Cubic SbNi6AsO12 from first principles

The starting structure is that of BiMn6PO12 (F-43m), with Mn replaced by Ni, P replaced by As, and Bi replaced by Sb.

Method
VASP relaxed the atoms and the lattice in PBE+U, with PBE PAW potentials (O, Ni_pv, As, Sb), a 520 eV cutoff, Gaussian smearing of 0.05 eV, U = 6.2 eV on Ni d and 4×4×4 k-points along the computed cell's own vectors. r2SCAN was run once at that geometry, with no U, from the same starting spins. The spins are collinear and spin–orbit coupling is left out, so no moment has an orbital part. An atom's moment is the part within a sphere round it, so the atoms' moments needn't add up to the cell's. In a test, such moments on V to Ni lay typically 0.2 to 0.4 μB from measured ordered moments. In a test, a search of spin orders like the one below ended with antiparallel spins for three in four known antiferromagnets, and with parallel ones for seven in eight ferromagnets.

Computing times, on virtual CPUs of a shared server
Method | k-points | Work | Runs | Total CPU time
PBE+U (VASP) | 4×4×4 | 1 cell of 20 atoms, relaxed | 10 | 5 h
r2SCAN (VASP) | 4×4×4 | 1 cell of 20 atoms, fixed geometry | 1 | 20 min
A total includes any relaxation, mostly from another method's geometry, and further runs for band edges, spin states, other properties or references, whose cells and meshes can differ.

In a metal, r2SCAN tends to overstate moments. The PBE+U formation energy is against the pure elements, each relaxed by the same method but with no U on Ni. It includes the fitted corrections of Wang et al. (2021) that the Materials Project uses: −0.687 eV for each O and −2.541 eV for each Ni. In a test on known compounds, such values lay typically 0.05 eV per atom from measured enthalpies, and over 0.18 in one case of ten. It doesn't show whether the crystal is stable against other compounds.

Structure
The crystal is cubic, F-43m (No. 216), with a = 9.523 Å. These and the sites are of the conventional cell, and the computed one has 20 atoms.

Element | Site | Position | Spin moment in PBE+U (μB) | Spin moment in r2SCAN (μB)
O | 16e | 0.1294, 0.1294, 0.8706 | −0.05 | 0.06
O | 16e | 0.1384, 0.1384, 0.1384 | −0.08 | 0.03
O | 16e | 0.1026, 0.1026, 0.6026 | 0.07 | 0.13
Ni | 24g | 0.0042, 1/4, 3/4 | 1.69 | 1.48
As | 4b | 0, 0, 1/2 | 0.00 | 0.00
Sb | 4a | 0, 0, 0 | 0.01 | −0.01

Results
Net spin moment of the 20-atom cell: PBE+U gives 10.00 μB, r2SCAN gives 10.00 μB
Formation energy: PBE+U gives −1.315 eV/atom
Volume: PBE+U gives 10.80 Å³ per atom

In PBE+U the state given has parallel spins, and no gap or one of under 0.1 eV. Its spins started with sizes of 1 μB on Ni. The crystal was first relaxed from a start with parallel spins, and two other patterns of signs were then tried at that geometry. The first state is the one given. The nearest other had antiparallel spins that don't cancel, with a net moment of 6.00 μB for this cell, and lay 24 meV per atom of Ni above it. An order that wasn't tried may lie lower. The relaxation kept the symmetry of the atoms and their starting spins. Any distortions of under 0.02 Å were then averaged out.